Relaxed structures: Ti3InO

In Ti3InO, a fraction x of the Ti atoms was replaced by Sn. Every composition used one cell of 10 atoms with 6 of these sites, and the atoms and the lattice relaxed.

Ti3InO (Pm-3m), spin-polarized, relaxed in r2SCAN (our DFT code):
{"group": "Pm-3m", "cell": {"a": 4.203}, "sites": [["In", "1a", 0, 0, 0], ["O", "1b", 0.5, 0.5, 0.5], ["Ti", "3c", 0, 0.5, 0.5]]}

Ti3InO (Pm-3m), spin-polarized, relaxed in r2SCAN+D3(BJ) (our DFT code):
{"group": "Pm-3m", "cell": {"a": 4.177}, "sites": [["In", "1a", 0, 0, 0], ["O", "1b", 0.5, 0.5, 0.5], ["Ti", "3c", 0, 0.5, 0.5]]}

Ti3InO (Pm-3m), spin-polarized, relaxed in HSE06 (our DFT code):
{"group": "Pm-3m", "cell": {"a": 4.198}, "sites": [["In", "1a", 0, 0, 0], ["O", "1b", 0.5, 0.5, 0.5], ["Ti", "3c", 0, 0.5, 0.5]]}

Ti3InO (Pm-3m), spin-polarized, relaxed in HISS (our DFT code) (doubtful):
{"group": "Pm-3m", "cell": {"a": 4.266}, "sites": [["In", "1a", 0, 0, 0], ["O", "1b", 0.5, 0.5, 0.5], ["Ti", "3c", 0, 0.5, 0.5]]}

Ti5SnIn2O2 (I4/mmm), unstable to distortion according to a learned potential, relaxed in PBEsol (our DFT code):
{"group": "I4/mmm", "cell": {"a": 5.766, "c": 9.393}, "sites": [["In", "4c", 0, 0.5, 0], ["O", "4e", 0, 0, 0.2069], ["Sn", "2b", 0, 0, 0.5], ["Ti", "2a", 0, 0, 0], ["Ti", "8f", 0.25, 0.25, 0.25]]}

Ti5SnIn2O2 (I4/mmm), unstable to distortion according to a learned potential, relaxed in BLYP+U (VASP):
{"group": "I4/mmm", "cell": {"a": 5.978, "c": 10.115}, "sites": [["In", "4c", 0, 0.5, 0], ["O", "4e", 0, 0, 0.197], ["Sn", "2b", 0, 0, 0.5], ["Ti", "2a", 0, 0, 0], ["Ti", "8f", 0.25, 0.25, 0.25]]}

Ti5SnIn2O2 (I4/mmm), unstable to distortion according to a learned potential, relaxed in r2SCAN+D3(BJ) (our DFT code):
{"group": "I4/mmm", "cell": {"a": 5.774, "c": 9.453}, "sites": [["In", "4c", 0, 0.5, 0], ["O", "4e", 0, 0, 0.2046], ["Sn", "2b", 0, 0, 0.5], ["Ti", "2a", 0, 0, 0], ["Ti", "8f", 0.25, 0.25, 0.25]]}

Ti5SnIn2O2 (I4/mmm), unstable to distortion according to a learned potential, relaxed in HSE06 (our DFT code):
{"group": "I4/mmm", "cell": {"a": 5.783, "c": 9.507}, "sites": [["In", "4c", 0, 0.5, 0], ["O", "4e", 0, 0, 0.2019], ["Sn", "2b", 0, 0, 0.5], ["Ti", "2a", 0, 0, 0], ["Ti", "8f", 0.25, 0.25, 0.25]]}

Ti5SnIn2O2 (I4/mmm), unstable to distortion according to a learned potential, relaxed in HISS (our DFT code):
{"group": "I4/mmm", "cell": {"a": 5.761, "c": 9.543}, "sites": [["In", "4c", 0, 0.5, 0], ["O", "4e", 0, 0, 0.1989], ["Sn", "2b", 0, 0, 0.5], ["Ti", "2a", 0, 0, 0], ["Ti", "8f", 0.25, 0.25, 0.25]]}

TiSn5In2O2 (I4/mmm), unstable to distortion according to a learned potential, relaxed in PBEsol (our DFT code):
{"group": "I4/mmm", "cell": {"a": 6.441, "c": 10.773}, "sites": [["In", "4c", 0, 0.5, 0], ["O", "4e", 0, 0, 0.3286], ["Sn", "2a", 0, 0, 0], ["Sn", "8f", 0.25, 0.25, 0.25], ["Ti", "2b", 0, 0, 0.5]]}

TiSn5In2O2 (I4/mmm), unstable to distortion according to a learned potential, relaxed in r2SCAN+D3(BJ) (our DFT code):
{"group": "I4/mmm", "cell": {"a": 6.41, "c": 10.959}, "sites": [["In", "4c", 0, 0.5, 0], ["O", "4e", 0, 0, 0.3307], ["Sn", "2a", 0, 0, 0], ["Sn", "8f", 0.25, 0.25, 0.25], ["Ti", "2b", 0, 0, 0.5]]}

Sn3InO (Pm-3m), relaxed in PBEsol (our DFT code):
{"group": "Pm-3m", "cell": {"a": 4.829}, "sites": [["In", "1a", 0, 0, 0], ["O", "1b", 0.5, 0.5, 0.5], ["Sn", "3c", 0, 0.5, 0.5]]}

Sn3InO (Pm-3m), relaxed in r2SCAN+D3(BJ) (our DFT code):
{"group": "Pm-3m", "cell": {"a": 4.835}, "sites": [["In", "1a", 0, 0, 0], ["O", "1b", 0.5, 0.5, 0.5], ["Sn", "3c", 0, 0.5, 0.5]]}

Sn3InO (Pm-3m), relaxed in HSE06 (our DFT code):
{"group": "Pm-3m", "cell": {"a": 4.859}, "sites": [["In", "1a", 0, 0, 0], ["O", "1b", 0.5, 0.5, 0.5], ["Sn", "3c", 0, 0.5, 0.5]]}
